Relaxed structures: LaPd6Bi

In LaPd6Bi, every Bi atom was replaced by As, Sb or Pb. Each began in the structure of LaPd6Bi, and the atoms and the lattice relaxed within its symmetry.

LaPd6Bi (P4/mmm), relaxed in PBEsol (VASP):
{"group": "P4/mmm", "cell": {"a": 4.125, "c": 8.16}, "sites": [["Bi", "1b", 0, 0, 0.5], ["La", "1a", 0, 0, 0], ["Pd", "1c", 0.5, 0.5, 0], ["Pd", "1d", 0.5, 0.5, 0.5], ["Pd", "4i", 0, 0.5, 0.2562]]}

LaPd6Bi (P4/mmm), relaxed in OFR2 (VASP):
{"group": "P4/mmm", "cell": {"a": 4.136, "c": 8.175}, "sites": [["Bi", "1b", 0, 0, 0.5], ["La", "1a", 0, 0, 0], ["Pd", "1c", 0.5, 0.5, 0], ["Pd", "1d", 0.5, 0.5, 0.5], ["Pd", "4i", 0, 0.5, 0.2568]]}

LaPd6As (P4/mmm), unstable to distortion according to a learned potential, relaxed in PBEsol (VASP):
{"group": "P4/mmm", "cell": {"a": 4.107, "c": 7.763}, "sites": [["As", "1b", 0, 0, 0.5], ["La", "1a", 0, 0, 0], ["Pd", "1c", 0.5, 0.5, 0], ["Pd", "1d", 0.5, 0.5, 0.5], ["Pd", "4i", 0, 0.5, 0.2742]]}

LaPd6As (P4/mmm), unstable to distortion according to a learned potential, relaxed in OFR2 (VASP):
{"group": "P4/mmm", "cell": {"a": 4.127, "c": 7.762}, "sites": [["As", "1b", 0, 0, 0.5], ["La", "1a", 0, 0, 0], ["Pd", "1c", 0.5, 0.5, 0], ["Pd", "1d", 0.5, 0.5, 0.5], ["Pd", "4i", 0, 0.5, 0.2748]]}

LaPd6Sb (P4/mmm), relaxed in PBEsol (VASP):
{"group": "P4/mmm", "cell": {"a": 4.104, "c": 8.018}, "sites": [["La", "1a", 0, 0, 0], ["Pd", "1c", 0.5, 0.5, 0], ["Pd", "1d", 0.5, 0.5, 0.5], ["Pd", "4i", 0, 0.5, 0.2645], ["Sb", "1b", 0, 0, 0.5]]}

LaPd6Sb (P4/mmm), relaxed in OFR2 (VASP):
{"group": "P4/mmm", "cell": {"a": 4.119, "c": 8.029}, "sites": [["La", "1a", 0, 0, 0], ["Pd", "1c", 0.5, 0.5, 0], ["Pd", "1d", 0.5, 0.5, 0.5], ["Pd", "4i", 0, 0.5, 0.2651], ["Sb", "1b", 0, 0, 0.5]]}

LaPd6Pb (P4/mmm), relaxed in PBEsol (VASP):
{"group": "P4/mmm", "cell": {"a": 4.118, "c": 8.117}, "sites": [["La", "1a", 0, 0, 0], ["Pb", "1b", 0, 0, 0.5], ["Pd", "1c", 0.5, 0.5, 0], ["Pd", "1d", 0.5, 0.5, 0.5], ["Pd", "4i", 0, 0.5, 0.2582]]}

LaPd6Pb (P4/mmm), relaxed in OFR2 (VASP):
{"group": "P4/mmm", "cell": {"a": 4.13, "c": 8.132}, "sites": [["La", "1a", 0, 0, 0], ["Pb", "1b", 0, 0, 0.5], ["Pd", "1c", 0.5, 0.5, 0], ["Pd", "1d", 0.5, 0.5, 0.5], ["Pd", "4i", 0, 0.5, 0.2586]]}
